Tetragonal CaZnTi2O6 from first principles

The starting structure is that of CaMnO3 (Pm-3m), with half of the Ca replaced by Zn and Mn replaced by Ti in one ordered arrangement.

Method
Structure relaxed by PBEsol in the program VASP. Also run on that structure: the hybrid HSE06 (VASP). Relaxed separately: the machine-learned potential MACE-MPA-0.

Computing times, on virtual CPUs of a shared server
Method | k-points | One run
PBEsol (VASP) | 8×8×4 | 3 min on 1 CPU
HSE06 (VASP) | 4×4×2 | 4.9 min on 8 CPUs
MACE-MPA-0 | n/a | under 1 s on 1 CPU
One run is the wall time to compute the 10-atom cell from scratch, at fixed geometry with those k-points, plus any analysis of its bands, orbitals and charges, which differs between methods.

A machine-learned potential finds that this structure, once disturbed, distorts and gains at least 238 meV per atom.

Structure
The crystal is tetragonal (P4/mmm). Its primitive cell in extended XYZ format, in Å:
10
Lattice="3.8242 0 0 0 3.8242 0 0 0 7.6306" pbc="T T T"
O 0 0 0
O 1.912 0 5.707
O 0 1.912 5.707
O 0 0 3.815
O 1.912 0 1.923
O 0 1.912 1.923
Ca 1.912 1.912 0
Ti 0 0 5.697
Ti 0 0 1.933
Zn 1.912 1.912 3.815

Ti has 6 O at 1.88 to 1.93 Å.

Properties
Band gap (eV): PBEsol gives 0.90, HSE06 gives 2.33
Formation energy (eV/atom): PBEsol gives −2.588, MACE-MPA-0 gives −2.625
Volume per atom (Å³): PBEsol gives 11.16, MACE-MPA-0 gives 11.55
Harmonic-mean electron mass (m_e): PBEsol gives 0.387

In PBEsol the gap is indirect; the valence edge is mainly O p; the conduction edge is mainly Zn s and O p.

Stability
At 0 K, MACE-MPA-0 finds it unstable, with imaginary vibration at the zone centre (down to 159i cm⁻¹).